Relaxed structures: TaNbC

One point defect at a time was put into TaNbC: C vacancy; Nb vacancy; Ta-on-Nb antisite. The perfect cell has 27 atoms. Its lattice was held, and the atoms relaxed.

A neutral Ta-on-Nb antisite in TaNbC (P3m1), 27-atom cell, relaxed in PBE (VASP):
{"group": "R3m", "cell": {"a": 9.388, "c": 14.926}, "sites": [["C", "9b", 0.2215, 0.1107, 0.7779], ["C", "9b", 0.2221, 0.111, 0.4448], ["C", "9b", 0.2222, 0.1111, 0.1115], ["Nb", "3a", 0, 0, 0.0271], ["Nb", "3a", 0, 0, 0.3605], ["Nb", "18c", 0, 0.3335, 0.3605], ["Ta", "3a", 0, 0, 0.6933], ["Ta", "9b", 0.111, 0.5555, 0.5283], ["Ta", "9b", 0.111, 0.5555, 0.1948], ["Ta", "9b", 0.1111, 0.2222, 0.1948]]}
